Relaxed structures: NiAg4Al5

Biaxial strain was applied to NiAg4Al5 in the (0001) plane. Positive strain is tensile. The atoms and the rest of the lattice relaxed, so that the only stress is the imposed one.

NiAg4Al5 (P3m1), relaxed in PBEsol (VASP):
{"group": "P3m1", "cell": {"a": 2.878, "c": 21.582}, "sites": [["Ag", "1a", 0, 0, 0.1559], ["Ag", "1a", 0, 0, 0.7348], ["Ag", "1c", "2/3", "1/3", 0.0459], ["Ag", "1c", "2/3", "1/3", 0.8451], ["Al", "1a", 0, 0, 0.3624], ["Al", "1a", 0, 0, 0.9455], ["Al", "1c", "2/3", "1/3", 0.2568], ["Al", "1c", "2/3", "1/3", 0.4685], ["Al", "1c", "2/3", "1/3", 0.6341], ["Ni", "1a", 0, 0, 0.5508]]}

NiAg4Al5 (P3m1), -1% biaxial strain in the (0001) plane, relaxed in r2SCAN (VASP):
{"group": "P3m1", "cell": {"a": 2.851, "c": 21.942}, "sites": [["Ag", "1a", 0, 0, 0.1579], ["Ag", "1a", 0, 0, 0.7333], ["Ag", "1c", "2/3", "1/3", 0.0471], ["Ag", "1c", "2/3", "1/3", 0.8444], ["Al", "1a", 0, 0, 0.3633], ["Al", "1a", 0, 0, 0.9458], ["Al", "1c", "2/3", "1/3", 0.2597], ["Al", "1c", "2/3", "1/3", 0.4673], ["Al", "1c", "2/3", "1/3", 0.6319], ["Ni", "1a", 0, 0, 0.5492]]}

NiAg4Al5 (P3m1), -1% biaxial strain in the (0001) plane, relaxed in PBEsol (VASP):
{"group": "P3m1", "cell": {"a": 2.849, "c": 21.805}, "sites": [["Ag", "1a", 0, 0, 0.1553], ["Ag", "1a", 0, 0, 0.735], ["Ag", "1c", "2/3", "1/3", 0.0457], ["Ag", "1c", "2/3", "1/3", 0.8449], ["Al", "1a", 0, 0, 0.3627], ["Al", "1a", 0, 0, 0.9453], ["Al", "1c", "2/3", "1/3", 0.2566], ["Al", "1c", "2/3", "1/3", 0.4689], ["Al", "1c", "2/3", "1/3", 0.6344], ["Ni", "1a", 0, 0, 0.5513]]}

NiAg4Al5 (P3m1), -2% biaxial strain in the (0001) plane, relaxed in r2SCAN (VASP):
{"group": "P3m1", "cell": {"a": 2.823, "c": 22.172}, "sites": [["Ag", "1a", 0, 0, 0.157], ["Ag", "1a", 0, 0, 0.7335], ["Ag", "1c", "2/3", "1/3", 0.0468], ["Ag", "1c", "2/3", "1/3", 0.8441], ["Al", "1a", 0, 0, 0.3637], ["Al", "1a", 0, 0, 0.9454], ["Al", "1c", "2/3", "1/3", 0.2595], ["Al", "1c", "2/3", "1/3", 0.4678], ["Al", "1c", "2/3", "1/3", 0.6323], ["Ni", "1a", 0, 0, 0.5499]]}

NiAg4Al5 (P3m1), -2% biaxial strain in the (0001) plane, relaxed in PBEsol (VASP):
{"group": "P3m1", "cell": {"a": 2.82, "c": 22.057}, "sites": [["Ag", "1a", 0, 0, 0.1543], ["Ag", "1a", 0, 0, 0.7352], ["Ag", "1c", "2/3", "1/3", 0.0453], ["Ag", "1c", "2/3", "1/3", 0.8446], ["Al", "1a", 0, 0, 0.363], ["Al", "1a", 0, 0, 0.945], ["Al", "1c", "2/3", "1/3", 0.2563], ["Al", "1c", "2/3", "1/3", 0.4694], ["Al", "1c", "2/3", "1/3", 0.6348], ["Ni", "1a", 0, 0, 0.5521]]}

NiAg4Al5 (P3m1), -3% biaxial strain in the (0001) plane, relaxed in r2SCAN (VASP):
{"group": "P3m1", "cell": {"a": 2.794, "c": 22.369}, "sites": [["Ag", "1a", 0, 0, 0.1567], ["Ag", "1a", 0, 0, 0.7335], ["Ag", "1c", "2/3", "1/3", 0.0467], ["Ag", "1c", "2/3", "1/3", 0.8438], ["Al", "1a", 0, 0, 0.3639], ["Al", "1a", 0, 0, 0.9453], ["Al", "1c", "2/3", "1/3", 0.2596], ["Al", "1c", "2/3", "1/3", 0.468], ["Al", "1c", "2/3", "1/3", 0.6324], ["Ni", "1a", 0, 0, 0.5502]]}

NiAg4Al5 (P3m1), -3% biaxial strain in the (0001) plane, relaxed in PBEsol (VASP):
{"group": "P3m1", "cell": {"a": 2.791, "c": 22.228}, "sites": [["Ag", "1a", 0, 0, 0.1543], ["Ag", "1a", 0, 0, 0.7351], ["Ag", "1c", "2/3", "1/3", 0.0455], ["Ag", "1c", "2/3", "1/3", 0.8443], ["Al", "1a", 0, 0, 0.3632], ["Al", "1a", 0, 0, 0.9449], ["Al", "1c", "2/3", "1/3", 0.2567], ["Al", "1c", "2/3", "1/3", 0.4693], ["Al", "1c", "2/3", "1/3", 0.6347], ["Ni", "1a", 0, 0, 0.5521]]}

NiAg4Al5 (P3m1), -3% biaxial strain in the (0001) plane, other dimensions held, relaxed in r2SCAN (VASP):
{"group": "P3m1", "cell": {"a": 2.794, "c": 21.746}, "sites": [["Ag", "1a", 0, 0, 0.1581], ["Ag", "1a", 0, 0, 0.7337], ["Ag", "1c", "2/3", "1/3", 0.0474], ["Ag", "1c", "2/3", "1/3", 0.8446], ["Al", "1a", 0, 0, 0.3629], ["Al", "1a", 0, 0, 0.946], ["Al", "1c", "2/3", "1/3", 0.26], ["Al", "1c", "2/3", "1/3", 0.4662], ["Al", "1c", "2/3", "1/3", 0.6323], ["Ni", "1a", 0, 0, 0.5489]]}

NiAg4Al5 (P3m1), -3% biaxial strain in the (0001) plane, other dimensions held, relaxed in PBEsol (VASP):
{"group": "P3m1", "cell": {"a": 2.791, "c": 21.581}, "sites": [["Ag", "1a", 0, 0, 0.156], ["Ag", "1a", 0, 0, 0.7351], ["Ag", "1c", "2/3", "1/3", 0.0464], ["Ag", "1c", "2/3", "1/3", 0.8451], ["Al", "1a", 0, 0, 0.3623], ["Al", "1a", 0, 0, 0.9457], ["Al", "1c", "2/3", "1/3", 0.2574], ["Al", "1c", "2/3", "1/3", 0.4673], ["Al", "1c", "2/3", "1/3", 0.6343], ["Ni", "1a", 0, 0, 0.5505]]}
